Relaxed structures: Zn5S4Se

In Zn5S4Se, one Zn atom in 15 (next to 4 S) was replaced by Al, Ga or Hg. All runs used one cell of 30 atoms, in which the atoms and the lattice relaxed.

Al substituting for Zn (next to 4 S) in Zn5S4Se (I-4), 1 in 15, relaxed in PBE (VASP):
{"group": "I-4", "cell": {"a": 8.749, "c": 16.612}, "sites": [["Al", "2b", 0, 0, 0.5], ["S", "8g", 0.0958, 0.1922, 0.4189], ["S", "8g", 0.0966, 0.1989, 0.0832], ["S", "8g", 0.1012, 0.198, 0.7511], ["Se", "2c", 0, 0.5, 0.25], ["Se", "4f", 0, 0.5, 0.5833], ["Zn", "4e", 0, 0, 0.1664], ["Zn", "8g", 0.0995, 0.705, 0.6711], ["Zn", "8g", 0.1037, 0.7076, 0.0011], ["Zn", "8g", 0.1071, 0.7053, 0.3359]]}

Ga substituting for Zn (next to 4 S) in Zn5S4Se (I-4), 1 in 15, spin-polarized, relaxed in PBE (VASP):
{"group": "I-4", "cell": {"a": 8.75, "c": 16.596}, "sites": [["Ga", "2b", 0, 0, 0.5], ["S", "8g", 0.0972, 0.1969, 0.7488], ["S", "8g", 0.1023, 0.1954, 0.0836], ["S", "8g", 0.1043, 0.2087, 0.4128], ["Se", "2c", 0, 0.5, 0.25], ["Se", "4f", 0, 0.5, 0.5836], ["Zn", "4e", 0, 0, 0.1671], ["Zn", "8g", 0.098, 0.7069, 0.0035], ["Zn", "8g", 0.1057, 0.7042, 0.3358], ["Zn", "8g", 0.1059, 0.7032, 0.6712]]}

Hg substituting for Zn (next to 4 S) in Zn5S4Se (I-4), 1 in 15, relaxed in PBE (VASP):
{"group": "I-4", "cell": {"a": 8.756, "c": 16.614}, "sites": [["Hg", "2b", 0, 0, 0.5], ["S", "8g", 0.0968, 0.1968, 0.7485], ["S", "8g", 0.1031, 0.1949, 0.0836], ["S", "8g", 0.1065, 0.2138, 0.4108], ["Se", "2c", 0, 0.5, 0.25], ["Se", "4f", 0, 0.5, 0.5836], ["Zn", "4e", 0, 0, 0.1673], ["Zn", "8g", 0.0968, 0.707, 0.0036], ["Zn", "8g", 0.1062, 0.7038, 0.3356], ["Zn", "8g", 0.1063, 0.7026, 0.6714]]}
